Relaxed structures: EuGa4

Biaxial strain was applied to EuGa4 in the (001) plane. Positive strain is tensile. The atoms and the rest of the lattice relaxed, so that the only stress is the imposed one.

EuGa4 (I4/mmm), spin-polarized, relaxed in PBE (VASP):
{"group": "I4/mmm", "cell": {"a": 4.431, "c": 10.616}, "sites": [["Eu", "2a", 0, 0, 0], ["Ga", "4d", 0, 0.5, 0.25], ["Ga", "4e", 0, 0, 0.3829]]}

EuGa4 (I4/mmm), +1.5% biaxial strain in the (001) plane, spin-polarized, relaxed in PBE (VASP):
{"group": "I4/mmm", "cell": {"a": 4.498, "c": 10.484}, "sites": [["Eu", "2a", 0, 0, 0], ["Ga", "4d", 0, 0.5, 0.25], ["Ga", "4e", 0, 0, 0.3813]]}

EuGa4 (I4/mmm), +3% biaxial strain in the (001) plane, spin-polarized, relaxed in PBE (VASP):
{"group": "I4/mmm", "cell": {"a": 4.564, "c": 10.348}, "sites": [["Eu", "2a", 0, 0, 0], ["Ga", "4d", 0, 0.5, 0.25], ["Ga", "4e", 0, 0, 0.3796]]}

EuGa4 (I4/mmm), +4.5% biaxial strain in the (001) plane, spin-polarized, relaxed in PBE (VASP):
{"group": "I4/mmm", "cell": {"a": 4.63, "c": 10.219}, "sites": [["Eu", "2a", 0, 0, 0], ["Ga", "4d", 0, 0.5, 0.25], ["Ga", "4e", 0, 0, 0.3778]]}

EuGa4 (I4/mmm), +4.5% biaxial strain in the (001) plane, other dimensions held, spin-polarized, relaxed in PBE (VASP):
{"group": "I4/mmm", "cell": {"a": 4.63, "c": 10.616}, "sites": [["Eu", "2a", 0, 0, 0], ["Ga", "4d", 0, 0.5, 0.25], ["Ga", "4e", 0, 0, 0.3799]]}
